Relaxed structures: NbTiS4

In NbTiS4, a fraction x of the Ti atoms was replaced by Mo. Every composition used one cell of 12 atoms with 2 of these sites, and the atoms and the lattice relaxed.

NbTiS4 (Pmn21), relaxed in PBEsol (VASP):
{"group": "Pmn2_1", "cell": {"a": 3.317, "b": 10.872, "c": 6.145}, "sites": [["Nb", "2a", 0, 0.8704, 0.004], ["S", "2a", 0, 0.2595, 0.3356], ["S", "2a", 0, 0.4934, 0.6512], ["S", "2a", 0, 0.7515, 0.346], ["S", "2a", 0, 0.9958, 0.668], ["Ti", "2a", 0, 0.3802, 0.9952]]}

NbTiS4 (Pmn21), relaxed in PBE (CP2K):
{"group": "Pmn2_1", "cell": {"a": 3.383, "b": 11.199, "c": 6.206}, "sites": [["Nb", "2a", 0, 0.8701, 0.0049], ["S", "2a", 0, 0.0017, 0.674], ["S", "2a", 0, 0.2533, 0.3311], ["S", "2a", 0, 0.4998, 0.6551], ["S", "2a", 0, 0.7453, 0.3404], ["Ti", "2a", 0, 0.3805, 0.9944]]}

Nb2TiMoS8 (Pm), unstable to distortion according to a learned potential, relaxed in PBEsol (VASP):
{"group": "Pm", "cell": {"a": 6.14, "b": 3.258, "c": 10.807, "beta": 90.54}, "sites": [["Mo", "1b", 0.4993, 0.5, 0.3788], ["Nb", "1a", 0.9962, 0, 0.1297], ["Nb", "1b", 0.4953, 0.5, 0.8707], ["S", "1a", 0.3465, 0, 0.0124], ["S", "1a", 0.3482, 0, 0.513], ["S", "1a", 0.6493, 0, 0.7317], ["S", "1a", 0.6601, 0, 0.2444], ["S", "1b", 0.1474, 0.5, 0.7564], ["S", "1b", 0.1731, 0.5, 0.263], ["S", "1b", 0.8393, 0.5, 0.99], ["S", "1b", 0.8453, 0.5, 0.4891], ["Ti", "1a", 0.9998, 0, 0.6207]]}

Nb2TiMoS8 (Pm), unstable to distortion according to a learned potential, relaxed in PBE (CP2K):
{"group": "Pm", "cell": {"a": 6.205, "b": 3.338, "c": 11.145, "beta": 90.61}, "sites": [["Mo", "1b", 0.4989, 0.5, 0.3783], ["Nb", "1a", 0.9949, 0, 0.1304], ["Nb", "1b", 0.4943, 0.5, 0.8704], ["S", "1a", 0.3378, 0, 0.0041], ["S", "1a", 0.3433, 0, 0.5059], ["S", "1a", 0.6571, 0, 0.7402], ["S", "1a", 0.6671, 0, 0.2513], ["S", "1b", 0.1521, 0.5, 0.7498], ["S", "1b", 0.1784, 0.5, 0.2567], ["S", "1b", 0.8336, 0.5, 0.9969], ["S", "1b", 0.8415, 0.5, 0.4958], ["Ti", "1a", 0.001, 0, 0.6202]]}

NbMoS4 (Pmn21), unstable to distortion according to a learned potential, relaxed in PBEsol (VASP):
{"group": "Pmn2_1", "cell": {"a": 3.193, "b": 10.783, "c": 6.074}, "sites": [["Mo", "2a", 0, 0.3796, 0.9964], ["Nb", "2a", 0, 0.8709, 0.0015], ["S", "2a", 0, 0.2753, 0.3481], ["S", "2a", 0, 0.4809, 0.6544], ["S", "2a", 0, 0.7637, 0.3536], ["S", "2a", 0, 0.9814, 0.6461]]}

NbMoS4 (Pmn21), unstable to distortion according to a learned potential, relaxed in PBE (CP2K):
{"group": "Pmn2_1", "cell": {"a": 3.286, "b": 11.094, "c": 6.167}, "sites": [["Mo", "2a", 0, 0.3804, 0.9952], ["Nb", "2a", 0, 0.8705, 0.0026], ["S", "2a", 0, 0.2652, 0.3381], ["S", "2a", 0, 0.49, 0.6643], ["S", "2a", 0, 0.7573, 0.3478], ["S", "2a", 0, 0.989, 0.652]]}
